LaScHf2O7 (C2/c)

LaScHf2O7 was modelled from YScHf2O7 (C2; itself made from Y2Si2O7 by substitution) by replacing Y by La, then rearranging the Sc and La atoms into a pattern of space group C2.

Method
We optimised the atoms and lattice with plane-wave PBEsol in VASP, keeping the symmetry. We then ran the hybrid HSE06 (VASP) on the result. For comparison we relaxed it with the machine-learned potential SevenNet-0.

Computing times, on virtual CPUs of a shared server
Method | k-points | One run
PBEsol (VASP) | 4×3×3 | 4.2 min on 6 CPUs
r2SCAN (VASP) | 4×3×3 | 4.9 min on 8 CPUs
HSE06 (VASP) | 2×2×2 | 5.9 min on 16 CPUs
SevenNet-0 | n/a | under 1 s on 1 CPU
One run is the wall time to compute the 22-atom cell from scratch, at fixed geometry with those k-points, plus any analysis of its bands, orbitals and charges, which differs between methods.

Properties
Property | Method and value
Band gap (eV) | PBEsol gives 4.12, HSE06 gives 5.77
Formation energy (eV/atom) | PBEsol gives −3.483, SevenNet-0 gives −3.465
Volume per atom (Å³) | PBEsol gives 15.89, SevenNet-0 gives 16.58
Bulk modulus (GPa) | SevenNet-0 gives 105
Harmonic-mean electron mass (m_e) | PBEsol gives 0.570

In PBEsol the gap is direct in this ordered cell; the valence edge is mainly O p.

Stability
At 0 K, SevenNet-0 finds no imaginary vibration in a supercell of 44 atoms. In PBEsol another ordering, of space group Immm, lies 119 meV/atom lower.

Structure
data_LaScHf2O7
_symmetry_space_group_name_H-M 'C2/c'
_symmetry_Int_Tables_number 15
_cell_length_a 11.95
_cell_length_b 9.324
_cell_length_c 6.871
_cell_angle_alpha 90
_cell_angle_beta 114.04
_cell_angle_gamma 90
loop_
_atom_site_label
_atom_site_fract_x
_atom_site_fract_y
_atom_site_fract_z
O1 0.113 0.5756 0.1243
O2 0.089 0.077 0.6207
O3 0.25 0.25 0
O4 0.1366 0.23 0.3336
Sc1 0 0.0527 0.25
La1 0 0.436 0.25
Hf1 0.2991 0.2565 0.3063

La has 6 O at 2.28 to 2.43 Å; Hf has 5 O at 1.94 to 2.28 Å; Sc has 6 O at 2.04 to 2.34 Å.